LaNiZnSi (R3m)

This crystal was derived from LaNiZnAl (R3m) by replacing Al by Si.

Structure relaxed by r2SCAN in a DFT program. Relaxed separately: the hybrid HSE06.

Computing times, on virtual CPUs of a shared AMD EPYC server
Method | k-points | One run
r2SCAN | 10×10×10 | 70 s on 1 CPU
HSE06 | 8×8×8 | 73 s on 4 CPUs
HSE12+SOC | 8×8×8 | 3.3 min on 16 CPUs
PBEsol+DMFT (w2dynamics) | 12×12×12 | not given
One run is the wall time to compute the 4-atom cell from scratch, at fixed geometry with those k-points, plus any analysis of its bands, orbitals and charges, which differs between methods. DMFT's k-points and times are for primitive cells, which can have fewer atoms, and one run covers its bands and all the iterations of its loop.

The properties listed below are for a state with no moment on Ni. The plasma energy is the unscreened one, from the bands' slopes on the Fermi surface, which was sampled on a fine grid of its own, and not on the k-mesh. It is not the plasmon's energy, which is shifted by transitions between bands. Among metals that have been measured, Drude fits to optical data mostly come within 10% of such values for simple and noble metals. They are up to about 40% lower for transition metals and their compounds, and lower still for strongly correlated ones. The mean over directions is a root mean square. The resistivity is only the part that phonons cause in a perfect, ordered crystal, by the Boltzmann equation with harmonic phonons and no thermal expansion. In tests, half of 74 compounds measured 1.1 to 2 times r2SCAN's value, or 1.2 to 2.1 times PBEsol's, in part from their defects. A quarter measured more, carbides often several times as much, and a few about a third less than was computed. The mean over directions is the inverse of the mean conductivity, and is near a polycrystal's value. HSE06 tends to make a metal's bands too wide and its moments too large, so a GGA is often nearer to measurement.

The crystal is trigonal, R3m (No. 160, hexagonal axes), with a = 4.051 Å, c = 15.986 Å. Its sites are Si 3a (0, 0, 0.5244); Ni 3a (0, 0, 0.1885); Zn 3a (0, 0, 0.7946); La 3a (0, 0, 0.9957).

Formation energy (eV/atom): r2SCAN gives −0.544, HSE06 gives −0.550
Volume per atom (Å³): r2SCAN gives 18.94, HSE06 gives 19.02
Resistivity from phonons at 300 K (mean over directions), in μΩ cm: r2SCAN gives 42.5
Drude plasma energy (mean over directions), in eV: r2SCAN gives 4.10

It has no band gap in r2SCAN, and the states at the Fermi level are mainly La d and Ni d. It has none in HSE06 or HSE12+SOC either. Dynamical mean-field theory (PBEsol+DMFT in w2dynamics; U = 8.5 eV and J = 0.93 eV on Ni d; no 4f states) describes the paramagnet at 600 K. Such results depend on U and J. The paramagnet is a Fermi liquid. It has a mass enhancement of 1.1 and no large unscreened d moment.

At 0 K, r2SCAN finds no imaginary vibration in a supercell of 256 atoms.